Relaxed structures: Cd2TeSe

In Cd2TeSe, one Cd atom in 16 was replaced by V, Ga or In. All runs used one cell of 32 atoms, in which the atoms and the lattice relaxed.

Cd2TeSe (P-4m2), relaxed in r2SCAN+rVV10:
{"group": "P-4m2", "cell": {"a": 4.47, "c": 6.286}, "sites": [["Cd", "2g", 0, 0.5, 0.2319], ["Se", "1b", 0.5, 0.5, 0], ["Te", "1d", 0, 0, 0.5]]}

V substituting for Cd in Cd2TeSe (P-4m2), 1 in 16, spin-polarized, relaxed in r2SCAN:
{"group": "Fmm2", "cell": {"a": 17.891, "b": 18.089, "c": 12.523}, "sites": [["Cd", "4a", 0, 0, 0.9933], ["Cd", "8b", 0.25, 0.25, 0.4891], ["Cd", "8c", 0, 0.2449, 0.9932], ["Cd", "8d", 0.2483, 0, 0.4943], ["Cd", "16e", 0.1243, 0.1224, 0.7545], ["Cd", "16e", 0.1249, 0.1256, 0.2625], ["Se", "8c", 0, 0.1228, 0.8744], ["Se", "8c", 0, 0.1272, 0.383], ["Se", "16e", 0.2481, 0.124, 0.8756], ["Te", "8d", 0.1158, 0, 0.6153], ["Te", "8d", 0.1256, 0, 0.1291], ["Te", "16e", 0.1256, 0.2495, 0.1269], ["V", "4a", 0, 0, 0.4721]]}

V substituting for Cd in Cd2TeSe (P-4m2), 1 in 16, spin-polarized, relaxed in PBE:
{"group": "Fmm2", "cell": {"a": 18.059, "b": 18.188, "c": 12.701}, "sites": [["Cd", "4a", 0, 0, 0.9927], ["Cd", "8b", 0.25, 0.25, 0.49], ["Cd", "8c", 0, 0.2471, 0.9936], ["Cd", "8d", 0.2475, 0, 0.4931], ["Cd", "16e", 0.1238, 0.123, 0.7553], ["Cd", "16e", 0.1253, 0.1246, 0.2618], ["Se", "8c", 0, 0.1227, 0.3839], ["Se", "8c", 0, 0.1239, 0.875], ["Se", "16e", 0.2483, 0.1242, 0.8751], ["Te", "8d", 0.1144, 0, 0.6144], ["Te", "8d", 0.1261, 0, 0.1271], ["Te", "16e", 0.1254, 0.2493, 0.127], ["V", "4a", 0, 0, 0.4765]]}

V substituting for Cd in Cd2TeSe (P-4m2), 1 in 16, spin-polarized, relaxed in r2SCAN+rVV10:
{"group": "Fmm2", "cell": {"a": 17.792, "b": 18.006, "c": 12.426}, "sites": [["Cd", "4a", 0, 0, 0.9933], ["Cd", "8b", 0.25, 0.25, 0.4884], ["Cd", "8c", 0, 0.244, 0.9935], ["Cd", "8d", 0.2486, 0, 0.4947], ["Cd", "16e", 0.1243, 0.1221, 0.7541], ["Cd", "16e", 0.1249, 0.1257, 0.2631], ["Se", "8c", 0, 0.1224, 0.874], ["Se", "8c", 0, 0.1279, 0.3836], ["Se", "16e", 0.2479, 0.1238, 0.8757], ["Te", "8d", 0.1153, 0, 0.6144], ["Te", "8d", 0.1254, 0, 0.1298], ["Te", "16e", 0.1258, 0.2494, 0.1271], ["V", "4a", 0, 0, 0.4701]]}

Ga substituting for Cd in Cd2TeSe (P-4m2), 1 in 16, relaxed in r2SCAN:
{"group": "Fmm2", "cell": {"a": 17.892, "b": 18.062, "c": 12.62}, "sites": [["Cd", "4a", 0, 0, 0.992], ["Cd", "8b", 0.25, 0.25, 0.4908], ["Cd", "8c", 0, 0.2488, 0.9901], ["Cd", "8d", 0.2487, 0, 0.4899], ["Cd", "16e", 0.1242, 0.1247, 0.7575], ["Cd", "16e", 0.1251, 0.1246, 0.26], ["Ga", "4a", 0, 0, 0.4861], ["Se", "8c", 0, 0.1222, 0.3805], ["Se", "8c", 0, 0.124, 0.8753], ["Se", "16e", 0.2493, 0.1248, 0.8752], ["Te", "8d", 0.1194, 0, 0.6201], ["Te", "8d", 0.1262, 0, 0.126], ["Te", "16e", 0.1247, 0.2495, 0.1263]]}

Ga substituting for Cd in Cd2TeSe (P-4m2), 1 in 16, relaxed in PBE:
{"group": "Fmm2", "cell": {"a": 18.07, "b": 18.212, "c": 12.77}, "sites": [["Cd", "4a", 0, 0, 0.9919], ["Cd", "8b", 0.25, 0.25, 0.4914], ["Cd", "8c", 0, 0.2491, 0.9909], ["Cd", "8d", 0.2488, 0, 0.4903], ["Cd", "16e", 0.1243, 0.125, 0.7575], ["Cd", "16e", 0.1253, 0.1244, 0.2594], ["Ga", "4a", 0, 0, 0.4869], ["Se", "8c", 0, 0.1222, 0.3798], ["Se", "8c", 0, 0.1243, 0.8752], ["Se", "16e", 0.2493, 0.1248, 0.8752], ["Te", "8d", 0.1199, 0, 0.6208], ["Te", "8d", 0.1261, 0, 0.1255], ["Te", "16e", 0.1247, 0.2495, 0.1262]]}

Ga substituting for Cd in Cd2TeSe (P-4m2), 1 in 16, relaxed in r2SCAN+rVV10:
{"group": "Fmm2", "cell": {"a": 17.786, "b": 17.979, "c": 12.53}, "sites": [["Cd", "4a", 0, 0, 0.9922], ["Cd", "8b", 0.25, 0.25, 0.4905], ["Cd", "8c", 0, 0.2485, 0.9897], ["Cd", "8d", 0.2487, 0, 0.4897], ["Cd", "16e", 0.1242, 0.1246, 0.7574], ["Cd", "16e", 0.1249, 0.1247, 0.2603], ["Ga", "4a", 0, 0, 0.4856], ["Se", "8c", 0, 0.1222, 0.381], ["Se", "8c", 0, 0.1238, 0.8753], ["Se", "16e", 0.2492, 0.1248, 0.8753], ["Te", "8d", 0.1192, 0, 0.6199], ["Te", "8d", 0.1263, 0, 0.1263], ["Te", "16e", 0.1246, 0.2495, 0.1264]]}

In substituting for Cd in Cd2TeSe (P-4m2), 1 in 16, relaxed in r2SCAN:
{"group": "Fmm2", "cell": {"a": 17.954, "b": 18.153, "c": 12.671}, "sites": [["Cd", "4a", 0, 0, 0.9925], ["Cd", "8b", 0.25, 0.25, 0.4904], ["Cd", "8c", 0, 0.2461, 0.9911], ["Cd", "8d", 0.2493, 0, 0.9903], ["Cd", "16e", 0.1249, 0.1257, 0.7596], ["Cd", "16e", 0.1265, 0.126, 0.2577], ["In", "4a", 0, 0, 0.4829], ["Se", "8c", 0, 0.1229, 0.8752], ["Se", "8c", 0, 0.1305, 0.3732], ["Se", "16e", 0.2497, 0.1249, 0.8763], ["Te", "8d", 0.1252, 0, 0.6266], ["Te", "8d", 0.1252, 0, 0.1272], ["Te", "16e", 0.1251, 0.2495, 0.6254]]}

In substituting for Cd in Cd2TeSe (P-4m2), 1 in 16, relaxed in PBE:
{"group": "Fmm2", "cell": {"a": 18.13, "b": 18.297, "c": 12.825}, "sites": [["Cd", "4a", 0, 0, 0.9923], ["Cd", "8b", 0.25, 0.25, 0.4913], ["Cd", "8c", 0, 0.2468, 0.9913], ["Cd", "8d", 0.2492, 0, 0.9903], ["Cd", "16e", 0.125, 0.126, 0.7596], ["Cd", "16e", 0.1265, 0.1257, 0.2572], ["In", "4a", 0, 0, 0.4854], ["Se", "8c", 0, 0.1234, 0.8751], ["Se", "8c", 0, 0.1295, 0.373], ["Se", "16e", 0.2499, 0.125, 0.8762], ["Te", "8d", 0.1252, 0, 0.1265], ["Te", "8d", 0.1259, 0, 0.6273], ["Te", "16e", 0.1249, 0.2496, 0.6253]]}

In substituting for Cd in Cd2TeSe (P-4m2), 1 in 16, relaxed in r2SCAN+rVV10:
{"group": "Fmm2", "cell": {"a": 17.846, "b": 18.067, "c": 12.582}, "sites": [["Cd", "4a", 0, 0, 0.9926], ["Cd", "8b", 0.25, 0.25, 0.49], ["Cd", "8c", 0, 0.2458, 0.991], ["Cd", "8d", 0.2493, 0, 0.9902], ["Cd", "16e", 0.1249, 0.1257, 0.7596], ["Cd", "16e", 0.1265, 0.126, 0.258], ["In", "4a", 0, 0, 0.482], ["Se", "8c", 0, 0.1227, 0.8753], ["Se", "8c", 0, 0.1308, 0.3734], ["Se", "16e", 0.2496, 0.1248, 0.8765], ["Te", "8d", 0.1249, 0, 0.6264], ["Te", "8d", 0.1253, 0, 0.1275], ["Te", "16e", 0.1251, 0.2495, 0.6254]]}
